Relaxed structures: Ga2AlN2P

The amount of Ge in Ga2AlN2P was varied, by putting it in place of one Ga atom (next to 4 N) in cells of 48 and 12 atoms. In each cell the atoms and the lattice relaxed.

Ge substituting for Ga (next to 4 N) in Ga2AlN2P (P3m1), 6.25% Ge, relaxed in PBE:
{"group": "P3m1", "cell": {"a": 6.83, "c": 16.873}, "sites": [["Al", "1a", 0, 0, 0.8641], ["Al", "1c", "2/3", "1/3", 0.0064], ["Al", "3d", 0.1682, 0.3364, 0.0069], ["Al", "3d", 0.5004, 0.0007, 0.8654], ["Ga", "1a", 0, 0, 0.5091], ["Ga", "1c", "2/3", "1/3", 0.304], ["Ga", "1c", "2/3", "1/3", 0.6601], ["Ga", "3d", 0.1668, 0.3336, 0.3054], ["Ga", "3d", 0.167, 0.334, 0.6598], ["Ga", "3d", 0.5001, 0.0002, 0.5089], ["Ga", "3d", 0.5007, 0.0014, 0.1536], ["Ge", "1a", 0, 0, 0.1559], ["N", "1a", 0, 0, 0.0395], ["N", "1c", "2/3", "1/3", 0.1856], ["N", "1c", "2/3", "1/3", 0.543], ["N", "1c", "2/3", "1/3", 0.894], ["N", "3d", 0.0001, 0.5, 0.0352], ["N", "3d", 0.1653, 0.3306, 0.1858], ["N", "3d", 0.1659, 0.3318, 0.8946], ["N", "3d", 0.1668, 0.3336, 0.5426], ["P", "1a", 0, 0, 0.3673], ["P", "1a", 0, 0, 0.7233], ["P", "3d", 0.0002, 0.5001, 0.7241], ["P", "3d", 0.5005, 0.0011, 0.3669]]}

Ge substituting for Ga (next to 4 N) in Ga2AlN2P (P3m1), 25% Ge, relaxed in PBE:
12
Lattice="-1.7339 3.0032 0 -1.7339 -3.0032 0 0 0 16.6524" pbc="T T T"
Al -1.734 -1.001 0.149
N 0 0 0.627
Ge 0 0 2.615
N -1.734 -1.001 3.028
Ga -1.734 -1.001 5.063
P 0 0 6.065
Ga 0 0 8.467
N -1.734 -1.001 9.023
Ga -1.734 -1.001 11.002
P 0 0 12.046
Al 0 0 14.426
N -1.734 -1.001 14.913
